Relaxed structures: SrRh2Sn2

Films of SrRh2Sn2 with (100) faces were cut to different thicknesses. Each has the bulk's composition, and bare surfaces. Indices refer to the conventional cell of the ordered crystal (I4/mmm). The in-plane lattice was held at the bulk's, and all atoms relaxed.

The (100) surface of SrRh2Sn2 (I4/mmm), 4.4 Å film, relaxed in r2SCAN:
10
Lattice="4.4393 0 0 0 11.507 0 0 0 15.1993" pbc="T T F"
Sn 2.22 1.62 6.092
Sn 2.22 9.887 6.092
Rh 0 2.773 6.835
Rh 0 8.734 6.835
Sr 2.22 5.753 6.879
Sr 0 0 8.321
Rh 2.22 2.98 8.364
Rh 2.22 8.527 8.364
Sn 0 4.133 9.107
Sn 0 7.374 9.107

The (100) surface of SrRh2Sn2 (I4/mmm), 4.4 Å film, relaxed in PBEsol:
10
Lattice="4.3986 0 0 0 11.4239 0 0 0 15.1993" pbc="T T F"
Sn 2.199 1.566 6.088
Sn 2.199 9.858 6.088
Rh 0 2.735 6.862
Sr 2.199 5.712 6.871
Rh 0 8.689 6.862
Sr 0 0 8.328
Rh 2.199 2.977 8.337
Rh 2.199 8.447 8.337
Sn 0 4.146 9.111
Sn 0 7.278 9.111

The (100) surface of SrRh2Sn2 (I4/mmm), 6.6 Å film, relaxed in r2SCAN:
15
Lattice="4.4393 0 0 0 11.507 0 0 0 17.3986" pbc="T T F"
Sn 2.22 1.594 6.339
Sn 2.22 9.913 6.339
Sr 2.22 5.753 6.454
Rh 0 2.772 6.726
Rh 0 8.735 6.726
Sr 0 0 8.699
Rh 2.22 2.908 8.699
Sn 0 4.32 8.699
Sn 0 7.187 8.699
Rh 2.22 8.599 8.699
Rh 0 2.772 10.673
Rh 0 8.735 10.673
Sr 2.22 5.753 10.945
Sn 2.22 1.594 11.06
Sn 2.22 9.913 11.06

The (100) surface of SrRh2Sn2 (I4/mmm), 6.6 Å film, relaxed in PBEsol:
15
Lattice="4.3986 0 0 0 11.4239 0 0 0 17.3986" pbc="T T F"
Sn 2.199 1.551 6.347
Sn 2.199 9.873 6.347
Sr 2.199 5.712 6.484
Rh 0 2.738 6.751
Rh 0 8.686 6.751
Sr 0 0 8.699
Rh 2.199 2.87 8.699
Sn 0 4.303 8.699
Sn 0 7.121 8.699
Rh 2.199 8.554 8.699
Rh 0 2.738 10.647
Rh 0 8.686 10.647
Sr 2.199 5.712 10.915
Sn 2.199 1.551 11.052
Sn 2.199 9.873 11.052

The (100) surface of SrRh2Sn2 (I4/mmm), 8.8 Å film, relaxed in r2SCAN:
20
Lattice="4.4393 0 0 0 11.507 0 0 0 19.5979" pbc="T T F"
Sn 2.22 1.741 6.181
Sn 2.22 9.766 6.181
Sr 2.22 5.753 6.532
Rh 0 2.895 6.753
Rh 0 8.612 6.753
Sr 0 0 8.299
Rh 2.22 2.939 8.598
Rh 2.22 8.568 8.598
Sn 0 4.286 8.897
Sn 0 7.221 8.897
Sn 2.22 1.468 10.701
Sn 2.22 10.039 10.701
Rh 0 2.815 10.999
Rh 0 8.692 10.999
Sr 2.22 5.753 11.299
Rh 2.22 2.858 12.845
Rh 2.22 8.649 12.845
Sr 0 0 13.066
Sn 0 4.012 13.417
Sn 0 7.495 13.417

The (100) surface of SrRh2Sn2 (I4/mmm), 8.8 Å film, relaxed in PBEsol:
20
Lattice="4.3986 0 0 0 11.4239 0 0 0 19.5979" pbc="T T F"
Sn 2.199 1.643 6.207
Sn 2.199 9.781 6.207
Sr 2.199 5.712 6.574
Rh 0 2.838 6.774
Rh 0 8.586 6.774
Sr 0 0 8.355
Rh 2.199 2.898 8.591
Rh 2.199 8.525 8.591
Sn 0 4.258 8.895
Sn 0 7.166 8.895
Sn 2.199 1.454 10.703
Sn 2.199 9.97 10.703
Rh 0 2.813 11.007
Rh 0 8.61 11.007
Sr 2.199 5.712 11.243
Rh 2.199 2.874 12.824
Rh 2.199 8.55 12.824
Sr 0 0 13.024
Sn 0 4.069 13.391
Sn 0 7.355 13.391
